Relaxed structures: CsRb3Te2

In CsRb3Te2, a fraction x of the Te atoms was replaced by Se. Every composition used one cell of 12 atoms with 4 of these sites, and the atoms and the lattice relaxed.

CsRb3Te2 (P-4m2), relaxed in PBEsol+D3(BJ) (GPAW):
{"group": "P-4m2", "cell": {"a": 5.908, "c": 8.351}, "sites": [["Cs", "1a", 0, 0, 0], ["Rb", "1b", 0.5, 0.5, 0], ["Rb", "1c", 0.5, 0.5, 0.5], ["Rb", "1d", 0, 0, 0.5], ["Te", "2g", 0, 0.5, 0.7427]]}

CsRb3Te2 (P-4m2), relaxed in N12 (VASP):
{"group": "P-4m2", "cell": {"a": 6.118, "c": 8.65}, "sites": [["Cs", "1a", 0, 0, 0], ["Rb", "1b", 0.5, 0.5, 0], ["Rb", "1c", 0.5, 0.5, 0.5], ["Rb", "1d", 0, 0, 0.5], ["Te", "2g", 0, 0.5, 0.7429]]}

CsRb3Te2 (P-4m2), relaxed in r2SCAN+D3(BJ)-ATM (our DFT code):
{"group": "P-4m2", "cell": {"a": 6.083, "c": 8.601}, "sites": [["Cs", "1a", 0, 0, 0], ["Rb", "1b", 0.5, 0.5, 0], ["Rb", "1c", 0.5, 0.5, 0.5], ["Rb", "1d", 0, 0, 0.5], ["Te", "2g", 0, 0.5, 0.7422]]}

CsRb3Te2 (P-4m2), relaxed in B3PW91 (VASP):
{"group": "P-4m2", "cell": {"a": 6.162, "c": 8.715}, "sites": [["Cs", "1a", 0, 0, 0], ["Rb", "1b", 0.5, 0.5, 0], ["Rb", "1c", 0.5, 0.5, 0.5], ["Rb", "1d", 0, 0, 0.5], ["Te", "2g", 0, 0.5, 0.7431]]}

Cs2Rb6Te3Se (Fmm2), relaxed in PBEsol (our DFT code):
{"group": "Fmm2", "cell": {"a": 11.894, "b": 11.896, "c": 16.8}, "sites": [["Cs", "8c", 0, 0.2416, 0.7463], ["Rb", "8c", 0, 0.2432, 0.5028], ["Rb", "8d", 0.2431, 0, 0.5031], ["Rb", "8d", 0.2449, 0, 0.7477], ["Se", "4a", 0, 0, 0.6215], ["Te", "4a", 0, 0, 0.1218], ["Te", "8b", 0.25, 0.25, 0.3784]]}

Cs2Rb6Te3Se (Fmm2), relaxed in r2SCAN (our DFT code):
{"group": "Fmm2", "cell": {"a": 12.07, "b": 12.085, "c": 17.057}, "sites": [["Cs", "8c", 0, 0.2412, 0.7461], ["Rb", "8c", 0, 0.2429, 0.503], ["Rb", "8d", 0.2427, 0, 0.5032], ["Rb", "8d", 0.2446, 0, 0.7477], ["Se", "4a", 0, 0, 0.6209], ["Te", "4a", 0, 0, 0.1215], ["Te", "8b", 0.25, 0.25, 0.3789]]}

Cs2Rb6Te3Se (Fmm2), relaxed in N12 (VASP):
{"group": "Fmm2", "cell": {"a": 12.055, "b": 12.067, "c": 17.039}, "sites": [["Cs", "8d", 0.2414, 0, 0.7538], ["Rb", "8c", 0, 0.2434, 0.9966], ["Rb", "8c", 0, 0.2462, 0.7517], ["Rb", "8d", 0.2435, 0, 0.9978], ["Se", "4a", 0, 0, 0.879], ["Te", "4a", 0, 0, 0.3783], ["Te", "8b", 0.25, 0.25, 0.1215]]}

CsRb3TeSe (I212121), relaxed in PBEsol (our DFT code):
{"group": "I2_12_12_1", "cell": {"a": 8.301, "b": 8.302, "c": 16.507}, "sites": [["Cs", "4b", 0.25, 0.4836, 0.5], ["Rb", "4a", 0.2363, 0.5, 0.75], ["Rb", "4a", 0.2363, 0, 0.75], ["Rb", "4b", 0.25, 0.0106, 0.5], ["Se", "4c", 0, 0.25, 0.6285], ["Te", "4c", 0, 0.25, 0.1283]]}

CsRb3TeSe (I212121), relaxed in r2SCAN (our DFT code):
{"group": "I2_12_12_1", "cell": {"a": 8.423, "b": 8.427, "c": 16.749}, "sites": [["Cs", "4b", 0.25, 0.4829, 0.5], ["Rb", "4a", 0.2357, 0, 0.75], ["Rb", "4a", 0.2357, 0.5, 0.75], ["Rb", "4b", 0.25, 0.0112, 0.5], ["Se", "4c", 0, 0.25, 0.6291], ["Te", "4c", 0, 0.25, 0.1287]]}

CsRb3TeSe (I212121), relaxed in PBEsol+D3(BJ) (GPAW):
{"group": "I2_12_12_1", "cell": {"a": 8.137, "b": 8.142, "c": 16.154}, "sites": [["Cs", "4b", 0.25, 0.4835, 0.5], ["Rb", "4a", 0.2356, 0.5, 0.75], ["Rb", "4a", 0.2356, 0, 0.75], ["Rb", "4b", 0.25, 0.0119, 0.5], ["Se", "4c", 0, 0.25, 0.6288], ["Te", "4c", 0, 0.25, 0.1287]]}

CsRb3TeSe (I212121), relaxed in N12 (VASP):
{"group": "I2_12_12_1", "cell": {"a": 8.411, "b": 8.414, "c": 16.744}, "sites": [["Cs", "4a", 0.2337, 0.5, 0.75], ["Rb", "4a", 0.241, 0, 0.75], ["Rb", "4b", 0.25, 0.013, 0.5], ["Rb", "4b", 0.25, 0.4868, 0.5], ["Se", "4c", 0, 0.25, 0.6212], ["Te", "4c", 0, 0.25, 0.1216]]}

CsRb3TeSe (I212121), relaxed in r2SCAN+D3(BJ)-ATM (our DFT code):
{"group": "I2_12_12_1", "cell": {"a": 8.365, "b": 8.37, "c": 16.624}, "sites": [["Cs", "4b", 0.25, 0.4827, 0.5], ["Rb", "4a", 0.2353, 0, 0.75], ["Rb", "4a", 0.2354, 0.5, 0.75], ["Rb", "4b", 0.25, 0.0116, 0.5], ["Se", "4c", 0, 0.25, 0.6292], ["Te", "4c", 0, 0.25, 0.1288]]}

CsRb3TeSe (I212121), relaxed in B3PW91 (VASP):
{"group": "I2_12_12_1", "cell": {"a": 8.476, "b": 8.477, "c": 16.874}, "sites": [["Cs", "4a", 0.2338, 0.5, 0.75], ["Rb", "4a", 0.2411, 0, 0.75], ["Rb", "4b", 0.25, 0.0131, 0.5], ["Rb", "4b", 0.25, 0.4868, 0.5], ["Se", "4c", 0, 0.25, 0.6213], ["Te", "4c", 0, 0.25, 0.1217]]}

CsRb3TeSe (I212121), relaxed in LDA (SIESTA):
{"group": "I2_12_12_1", "cell": {"a": 8.146, "b": 8.147, "c": 16.185}, "sites": [["Cs", "4b", 0.25, 0.0173, 0], ["Rb", "4a", 0.2357, 0, 0.75], ["Rb", "4a", 0.2359, 0.5, 0.75], ["Rb", "4b", 0.25, 0.4884, 0], ["Se", "4c", 0, 0.25, 0.8714], ["Te", "4c", 0, 0.25, 0.3717]]}

Cs2Rb6TeSe3 (Fmm2), relaxed in PBEsol (our DFT code):
{"group": "Fmm2", "cell": {"a": 11.546, "b": 11.557, "c": 16.313}, "sites": [["Cs", "8d", 0.2418, 0, 0.7464], ["Rb", "8c", 0, 0.2433, 0.003], ["Rb", "8c", 0, 0.2445, 0.7476], ["Rb", "8d", 0.2431, 0, 0.0028], ["Se", "4a", 0, 0, 0.8786], ["Se", "8b", 0.25, 0.25, 0.1217], ["Te", "4a", 0, 0, 0.3783]]}

Cs2Rb6TeSe3 (Fmm2), relaxed in r2SCAN (our DFT code):
{"group": "Fmm2", "cell": {"a": 11.709, "b": 11.73, "c": 16.548}, "sites": [["Cs", "8d", 0.2414, 0, 0.7462], ["Rb", "8c", 0, 0.2429, 0.0031], ["Rb", "8c", 0, 0.2442, 0.7475], ["Rb", "8d", 0.2427, 0, 0.003], ["Se", "4a", 0, 0, 0.8792], ["Se", "8b", 0.25, 0.25, 0.1213], ["Te", "4a", 0, 0, 0.3787]]}

Cs2Rb6TeSe3 (Fmm2), relaxed in N12 (VASP):
{"group": "Fmm2", "cell": {"a": 11.701, "b": 11.711, "c": 16.535}, "sites": [["Cs", "8d", 0.242, 0, 0.7465], ["Rb", "8c", 0, 0.2435, 0.0029], ["Rb", "8c", 0, 0.2453, 0.7477], ["Rb", "8d", 0.2432, 0, 0.0026], ["Se", "4a", 0, 0, 0.8788], ["Se", "8b", 0.25, 0.25, 0.1216], ["Te", "4a", 0, 0, 0.3785]]}

CsRb3Se2 (P-4m2), relaxed in PBEsol+D3(BJ) (GPAW):
{"group": "P-4m2", "cell": {"a": 5.577, "c": 7.886}, "sites": [["Cs", "1a", 0, 0, 0], ["Rb", "1b", 0.5, 0.5, 0], ["Rb", "1c", 0.5, 0.5, 0.5], ["Rb", "1d", 0, 0, 0.5], ["Se", "2g", 0, 0.5, 0.7426]]}

CsRb3Se2 (P-4m2), relaxed in N12 (VASP):
{"group": "P-4m2", "cell": {"a": 5.762, "c": 8.149}, "sites": [["Cs", "1a", 0, 0, 0], ["Rb", "1b", 0.5, 0.5, 0], ["Rb", "1c", 0.5, 0.5, 0.5], ["Rb", "1d", 0, 0, 0.5], ["Se", "2g", 0, 0.5, 0.7429]]}

CsRb3Se2 (P-4m2), relaxed in r2SCAN+D3(BJ)-ATM (our DFT code):
{"group": "P-4m2", "cell": {"a": 5.728, "c": 8.1}, "sites": [["Cs", "1a", 0, 0, 0], ["Rb", "1b", 0.5, 0.5, 0], ["Rb", "1c", 0.5, 0.5, 0.5], ["Rb", "1d", 0, 0, 0.5], ["Se", "2g", 0, 0.5, 0.7421]]}

CsRb3Se2 (P-4m2), relaxed in B3PW91 (VASP):
{"group": "P-4m2", "cell": {"a": 5.809, "c": 8.216}, "sites": [["Cs", "1a", 0, 0, 0], ["Rb", "1b", 0.5, 0.5, 0], ["Rb", "1c", 0.5, 0.5, 0.5], ["Rb", "1d", 0, 0, 0.5], ["Se", "2g", 0, 0.5, 0.7431]]}
